Relaxed structures: YSc7N8

The amount of O in YSc7N8 was varied, by putting it in place of one N atom (site 4 of 4) in cells of 48 and 16 atoms. In each cell the atoms and the lattice relaxed.

O substituting for N (site 4 of 4) in YSc7N8 (R-3m), 4.17% O, relaxed in PBE (VASP):
48
Lattice="-4.8413 -2.7951 0.0012 4.8418 -2.7959 -0.0006 1.6098 0.9294 21.0841" pbc="T T T"
Sc -1.612 -2.795 0.008
Sc 1.615 -2.796 0.007
Sc 4.842 -2.795 0.006
N -3.228 -1.864 1.296
N -0.001 -1.864 1.296
N 3.227 -1.864 1.295
Sc 0 -3.727 2.596
Sc -1.614 -0.932 2.596
Sc 1.614 -0.932 2.595
N -1.615 -2.796 3.899
N 1.613 -2.796 3.898
N -0.001 -0.001 3.898
Sc -3.228 -1.864 5.183
Sc -0.001 -1.864 5.183
Sc 3.227 -1.864 5.182
N -0.001 -3.728 6.503
N -1.615 -0.932 6.503
N 1.612 -0.933 6.502
Sc -1.616 -2.797 7.77
Sc 1.612 -2.797 7.764
Sc -0.002 -0.001 7.764
N 1.611 -4.659 9.107
N 0 -1.864 9.107
N 3.226 -1.867 9.107
Y 0.009 -3.735 10.512
Y 3.226 -3.716 10.511
Y 1.601 -0.94 10.512
O -1.616 -2.797 11.994
N 1.612 -2.797 12.007
N -0.002 -0.001 12.007
Sc 1.573 -4.638 13.33
Sc 3.225 -1.911 13.329
Sc 0.036 -1.843 13.33
N -0.005 -3.728 14.567
N -1.616 -0.936 14.567
N 1.613 -0.932 14.567
Sc -1.616 -2.797 15.902
Sc 1.612 -2.797 15.923
Sc -0.002 -0.001 15.923
N 1.609 -4.66 17.173
N -0.002 -1.865 17.174
N 3.224 -1.868 17.173
Sc -0.004 -3.728 18.504
Sc -1.616 -0.935 18.504
Sc 1.612 -0.933 18.503
N -1.618 -2.798 19.776
N 1.61 -2.798 19.778
N -0.004 -0.002 19.778

O substituting for N (site 4 of 4) in YSc7N8 (R-3m), 12.5% O, relaxed in PBE (VASP):
16
Lattice="3.2233 0 0 -1.6116 -2.7915 0 0 1.861 -21.0902" pbc="T T T"
Sc 1.612 -0.93 -21.082
N 0 0 -19.794
Sc 1.612 0.93 -18.496
N 1.612 -0.93 -17.188
Sc 0 0 -15.912
N 1.612 0.93 -14.579
Sc 1.612 -0.93 -13.337
N 0 0 -11.961
Y 1.612 0.93 -10.621
O 1.612 -0.93 -9.075
Sc 0 0 -7.709
N 0 -1.861 -6.559
Sc 1.612 -0.93 -5.145
N 0 0 -3.925
Sc 0 -1.861 -2.573
N 1.612 -0.93 -1.311
